Relaxed structures: CoCuAl5

Films of CoCuAl5 with (11-20) faces were cut to different thicknesses. Each has the bulk's composition, and bare surfaces. The in-plane lattice was held at the bulk's, and all atoms relaxed.

The (11-20) surface of CoCuAl5 (R3m), 4.2 Å film, spin-polarized, relaxed in r2SCAN:
21
Lattice="14.6506 0.0063 0 -0.5377 4.8219 0 0 0 15.805" pbc="T T F"
Al 3.665 4.498 6.438
Al 10.374 0.293 6.472
Al 1.752 0.981 6.482
Al 6.074 3.098 6.454
Al 12.289 3.891 6.51
Cu 8.217 1.705 6.65
Co 14.353 2.436 6.751
Co 14.619 0.034 7.902
Al 6.319 0.669 7.902
Al 12.492 1.378 7.902
Al 3.939 2.09 7.902
Al 10.123 2.721 7.902
Al 1.547 3.5 7.902
Cu 7.943 4.099 7.902
Co 14.353 2.436 9.054
Cu 8.217 1.705 9.155
Al 10.374 0.293 9.332
Al 1.752 0.981 9.323
Al 12.289 3.891 9.295
Al 6.074 3.098 9.351
Al 3.665 4.498 9.367

The (11-20) surface of CoCuAl5 (R3m), 4.2 Å film, spin-polarized, relaxed in PBEsol:
21
Lattice="14.5837 -0.0055 0 -0.5391 4.8349 0 0 0 15.805" pbc="T T F"
Al 6.058 3.095 6.442
Al 3.638 4.516 6.414
Al 10.314 0.285 6.454
Al 1.7 0.982 6.474
Al 12.272 3.887 6.503
Cu 8.188 1.711 6.657
Co 14.282 2.421 6.813
Co 14.552 0.02 7.902
Al 6.298 0.657 7.902
Al 12.431 1.339 7.902
Al 3.908 2.091 7.902
Al 10.085 2.743 7.902
Al 1.53 3.53 7.902
Cu 7.905 4.108 7.902
Co 14.282 2.421 8.992
Cu 8.188 1.711 9.148
Al 1.7 0.982 9.331
Al 12.272 3.887 9.302
Al 10.314 0.285 9.351
Al 6.058 3.095 9.363
Al 3.638 4.516 9.391

The (11-20) surface of CoCuAl5 (R3m), 5.6 Å film, spin-polarized, relaxed in r2SCAN:
28
Lattice="14.6506 0.0063 0 -0.5377 4.8219 0 0 0 17.2074" pbc="T T F"
Al 10.376 0.333 6.484
Al 1.75 0.968 6.497
Al 6.075 3.111 6.469
Al 12.303 3.881 6.495
Al 3.658 4.478 6.45
Cu 8.217 1.718 6.761
Co 14.347 2.412 6.852
Al 3.937 2.079 7.84
Cu 7.939 4.139 7.76
Al 6.327 0.67 7.878
Al 12.514 1.346 7.917
Al 10.104 2.769 7.86
Al 1.531 3.483 7.908
Co 14.094 4.827 7.882
Al 10.373 0.358 9.348
Al 1.8 1.072 9.299
Co 14.363 2.416 9.326
Al 6.058 3.081 9.329
Al 12.245 3.757 9.29
Cu 8.208 1.728 9.448
Al 3.668 4.49 9.367
Cu 7.948 4.129 10.446
Co 14.078 4.823 10.355
Al 6.343 0.701 10.739
Al 12.572 1.47 10.712
Al 10.108 2.744 10.723
Al 1.481 3.379 10.71
Al 3.927 2.067 10.757

The (11-20) surface of CoCuAl5 (R3m), 5.6 Å film, spin-polarized, relaxed in PBEsol:
28
Lattice="14.5837 -0.0055 0 -0.5391 4.8349 0 0 0 17.2074" pbc="T T F"
Al 6.063 3.094 6.444
Al 3.619 4.497 6.422
Al 10.344 0.327 6.469
Al 1.642 1.026 6.475
Al 12.32 3.832 6.477
Cu 8.184 1.702 6.797
Co 14.277 2.422 6.964
Al 3.901 2.088 7.827
Cu 7.913 4.134 7.766
Co 14.557 0.002 7.872
Al 6.295 0.638 7.883
Al 12.479 1.299 7.906
Al 10.073 2.775 7.856
Al 1.497 3.546 7.904
Al 1.766 1.128 9.304
Co 14.287 2.42 9.336
Al 6.026 3.055 9.324
Al 12.21 3.717 9.301
Al 10.343 0.357 9.351
Cu 8.183 1.717 9.442
Al 3.631 4.506 9.38
Co 14.547 0.005 10.243
Cu 7.915 4.12 10.41
Al 12.59 1.414 10.731
Al 10.075 2.744 10.739
Al 1.373 3.444 10.733
Al 6.332 0.677 10.764
Al 3.889 2.08 10.786

The (11-20) surface of CoCuAl5 (R3m), 7.0 Å film, spin-polarized, relaxed in r2SCAN:
35
Lattice="14.6506 0.0063 0 -0.5377 4.8219 0 0 0 18.6099" pbc="T T F"
Al 10.32 0.355 6.519
Al 1.733 1.022 6.537
Al 6.075 3.065 6.488
Al 3.656 4.498 6.488
Al 12.377 3.825 6.554
Cu 8.211 1.73 6.737
Co 14.361 2.4 6.936
Cu 7.919 4.13 7.849
Al 6.319 0.68 7.854
Al 12.509 1.307 7.907
Al 3.928 2.086 7.869
Al 10.113 2.778 7.86
Al 1.553 3.504 7.9
Co 14.108 4.827 7.93
Al 10.305 0.357 9.305
Al 1.746 1.063 9.305
Cu 8.202 1.744 9.305
Co 14.362 2.407 9.305
Al 6.062 3.082 9.305
Al 12.352 3.76 9.305
Al 3.674 4.509 9.305
Al 12.509 1.307 10.703
Al 3.928 2.086 10.741
Al 1.553 3.504 10.71
Co 14.108 4.827 10.68
Al 6.319 0.68 10.756
Al 10.113 2.778 10.75
Cu 7.919 4.13 10.761
Co 14.361 2.4 11.674
Cu 8.211 1.73 11.873
Al 10.32 0.355 12.091
Al 1.733 1.022 12.073
Al 6.075 3.065 12.122
Al 12.377 3.825 12.056
Al 3.656 4.498 12.122

The (11-20) surface of CoCuAl5 (R3m), 7.0 Å film, spin-polarized, relaxed in PBEsol:
35
Lattice="14.5837 -0.0055 0 -0.5391 4.8349 0 0 0 18.6099" pbc="T T F"
Al 10.287 0.35 6.502
Al 1.665 1.034 6.503
Al 6.061 3.053 6.474
Al 12.361 3.823 6.525
Al 3.615 4.504 6.464
Cu 8.183 1.715 6.761
Co 14.291 2.406 6.954
Al 3.892 2.086 7.847
Al 10.086 2.783 7.845
Cu 7.892 4.123 7.85
Co 14.567 0.008 7.928
Al 6.291 0.659 7.855
Al 12.474 1.303 7.902
Al 1.508 3.529 7.902
Al 10.266 0.346 9.305
Al 1.708 1.077 9.305
Cu 8.175 1.743 9.305
Co 14.291 2.404 9.305
Al 6.035 3.071 9.305
Al 12.318 3.759 9.305
Al 3.641 4.515 9.305
Co 14.567 0.008 10.682
Al 12.474 1.303 10.708
Al 1.508 3.529 10.708
Al 6.291 0.659 10.755
Al 3.892 2.086 10.763
Al 10.086 2.783 10.765
Cu 7.892 4.123 10.76
Co 14.291 2.406 11.655
Cu 8.183 1.715 11.849
Al 10.287 0.35 12.107
Al 1.665 1.034 12.106
Al 6.061 3.053 12.136
Al 12.361 3.823 12.085
Al 3.615 4.504 12.145
